Relaxed structures: TiPtIn

In TiPtIn, every Pt atom was replaced by Ni, Ag or Au. Each began in the structure of TiPtIn, and the atoms and the lattice relaxed within its symmetry.

TiPtIn (P63/mmc), relaxed in TM (VASP):
{"group": "P6_3/mmc", "cell": {"a": 4.601, "c": 5.597}, "sites": [["In", "2d", "1/3", "2/3", 0.75], ["Pt", "2c", "1/3", "2/3", 0.25], ["Ti", "2a", 0, 0, 0]]}

TiPtIn (P63/mmc), relaxed in r2SCAN+rVV10 (our DFT code):
{"group": "P6_3/mmc", "cell": {"a": 4.604, "c": 5.6}, "sites": [["In", "2d", "1/3", "2/3", 0.75], ["Pt", "2c", "1/3", "2/3", 0.25], ["Ti", "2a", 0, 0, 0]]}

TiPtIn (P63/mmc), relaxed in HSE06 (our DFT code):
{"group": "P6_3/mmc", "cell": {"a": 4.625, "c": 5.576}, "sites": [["In", "2d", "1/3", "2/3", 0.75], ["Pt", "2c", "1/3", "2/3", 0.25], ["Ti", "2a", 0, 0, 0]]}

TiNiIn (P63/mmc), relaxed in PBEsol (our DFT code):
{"group": "P6_3/mmc", "cell": {"a": 4.433, "c": 5.385}, "sites": [["In", "2d", "1/3", "2/3", 0.75], ["Ni", "2c", "1/3", "2/3", 0.25], ["Ti", "2a", 0, 0, 0]]}

TiNiIn (P63/mmc), relaxed in LDA (VASP):
{"group": "P6_3/mmc", "cell": {"a": 4.403, "c": 5.277}, "sites": [["In", "2d", "1/3", "2/3", 0.75], ["Ni", "2c", "1/3", "2/3", 0.25], ["Ti", "2a", 0, 0, 0]]}

TiNiIn (P63/mmc), relaxed in r2SCAN+rVV10 (our DFT code):
{"group": "P6_3/mmc", "cell": {"a": 4.438, "c": 5.434}, "sites": [["In", "2d", "1/3", "2/3", 0.75], ["Ni", "2c", "1/3", "2/3", 0.25], ["Ti", "2a", 0, 0, 0]]}

TiNiIn (P63/mmc), relaxed in HSE06 (our DFT code):
{"group": "P6_3/mmc", "cell": {"a": 4.498, "c": 5.317}, "sites": [["In", "2d", "1/3", "2/3", 0.75], ["Ni", "2c", "1/3", "2/3", 0.25], ["Ti", "2a", 0, 0, 0]]}

TiAgIn (P63/mmc), relaxed in LDA (VASP):
{"group": "P6_3/mmc", "cell": {"a": 4.593, "c": 5.758}, "sites": [["Ag", "2c", "1/3", "2/3", 0.25], ["In", "2d", "1/3", "2/3", 0.75], ["Ti", "2a", 0, 0, 0]]}

TiAgIn (P63/mmc), relaxed in r2SCAN+rVV10 (our DFT code):
{"group": "P6_3/mmc", "cell": {"a": 4.655, "c": 5.869}, "sites": [["Ag", "2c", "1/3", "2/3", 0.25], ["In", "2d", "1/3", "2/3", 0.75], ["Ti", "2a", 0, 0, 0]]}

TiAgIn (P63/mmc), relaxed in HSE06 (our DFT code):
{"group": "P6_3/mmc", "cell": {"a": 4.683, "c": 5.892}, "sites": [["Ag", "2c", "1/3", "2/3", 0.25], ["In", "2d", "1/3", "2/3", 0.75], ["Ti", "2a", 0, 0, 0]]}

TiAuIn (P63/mmc), relaxed in PBEsol (our DFT code):
{"group": "P6_3/mmc", "cell": {"a": 4.627, "c": 5.838}, "sites": [["Au", "2c", "1/3", "2/3", 0.25], ["In", "2d", "1/3", "2/3", 0.75], ["Ti", "2a", 0, 0, 0]]}

TiAuIn (P63/mmc), relaxed in LDA (VASP):
{"group": "P6_3/mmc", "cell": {"a": 4.591, "c": 5.772}, "sites": [["Au", "2c", "1/3", "2/3", 0.25], ["In", "2d", "1/3", "2/3", 0.75], ["Ti", "2a", 0, 0, 0]]}

TiAuIn (P63/mmc), relaxed in TM (VASP):
{"group": "P6_3/mmc", "cell": {"a": 4.637, "c": 5.851}, "sites": [["Au", "2c", "1/3", "2/3", 0.25], ["In", "2d", "1/3", "2/3", 0.75], ["Ti", "2a", 0, 0, 0]]}

TiAuIn (P63/mmc), relaxed in r2SCAN+rVV10 (our DFT code):
{"group": "P6_3/mmc", "cell": {"a": 4.637, "c": 5.867}, "sites": [["Au", "2c", "1/3", "2/3", 0.25], ["In", "2d", "1/3", "2/3", 0.75], ["Ti", "2a", 0, 0, 0]]}

TiAuIn (P63/mmc), relaxed in HSE06 (our DFT code):
{"group": "P6_3/mmc", "cell": {"a": 4.655, "c": 5.885}, "sites": [["Au", "2c", "1/3", "2/3", 0.25], ["In", "2d", "1/3", "2/3", 0.75], ["Ti", "2a", 0, 0, 0]]}

TiNiIn (P63/mmc), held on the lattice of TiPtIn, spin-polarized, relaxed in r2SCAN (our DFT code):
{"group": "P6_3/mmc", "cell": {"a": 4.618, "c": 5.629}, "sites": [["In", "2d", "1/3", "2/3", 0.75], ["Ni", "2c", "1/3", "2/3", 0.25], ["Ti", "2a", 0, 0, 0]]}

TiNiIn (P63/mmc), held on the lattice of TiPtIn, spin-polarized, relaxed in PBEsol (our DFT code):
{"group": "P6_3/mmc", "cell": {"a": 4.595, "c": 5.569}, "sites": [["In", "2d", "1/3", "2/3", 0.75], ["Ni", "2c", "1/3", "2/3", 0.25], ["Ti", "2a", 0, 0, 0]]}

TiNiIn (P63/mmc), held on the lattice of TiPtIn, spin-polarized, relaxed in LDA (VASP):
{"group": "P6_3/mmc", "cell": {"a": 4.567, "c": 5.504}, "sites": [["In", "2d", "1/3", "2/3", 0.75], ["Ni", "2c", "1/3", "2/3", 0.25], ["Ti", "2a", 0, 0, 0]]}

TiNiIn (P63/mmc), held on the lattice of TiPtIn, spin-polarized, relaxed in r2SCAN+rVV10 (our DFT code):
{"group": "P6_3/mmc", "cell": {"a": 4.604, "c": 5.6}, "sites": [["In", "2d", "1/3", "2/3", 0.75], ["Ni", "2c", "1/3", "2/3", 0.25], ["Ti", "2a", 0, 0, 0]]}

TiNiIn (P63/mmc), held on the lattice of TiPtIn, spin-polarized, relaxed in HSE06 (our DFT code):
{"group": "P6_3/mmc", "cell": {"a": 4.625, "c": 5.576}, "sites": [["In", "2d", "1/3", "2/3", 0.75], ["Ni", "2c", "1/3", "2/3", 0.25], ["Ti", "2a", 0, 0, 0]]}
